Relaxed structures: InGaN2

In InGaN2, a fraction x of the In atoms was replaced by Sc. Every composition used one cell of 8 atoms with 2 of these sites, and the atoms and the lattice relaxed.

ScInGa2N4 (Pm), relaxed in PBEsol (VASP):
{"group": "Pm", "cell": {"a": 5.299, "b": 3.333, "c": 5.886, "beta": 90.14}, "sites": [["Ga", "1a", 0.5036, 0, 0.5792], ["Ga", "1b", 0.0003, 0.5, 0.4206], ["In", "1a", 0.0019, 0, 0.9073], ["N", "1a", 0.1313, 0, 0.5613], ["N", "1a", 0.5935, 0, 0.8994], ["N", "1b", 0.114, 0.5, 0.108], ["N", "1b", 0.6306, 0.5, 0.4339], ["Sc", "1b", 0.5048, 0.5, 0.0903]]}

ScGaN2 (Pmn21), relaxed in PBEsol (VASP):
{"group": "Pmn2_1", "cell": {"a": 3.337, "b": 5.908, "c": 5.127}, "sites": [["Ga", "2a", 0, 0.4161, 0.5062], ["N", "2a", 0, 0.0934, 0.5977], ["N", "2a", 0, 0.4386, 0.127], ["Sc", "2a", 0, 0.0958, 0.009]]}
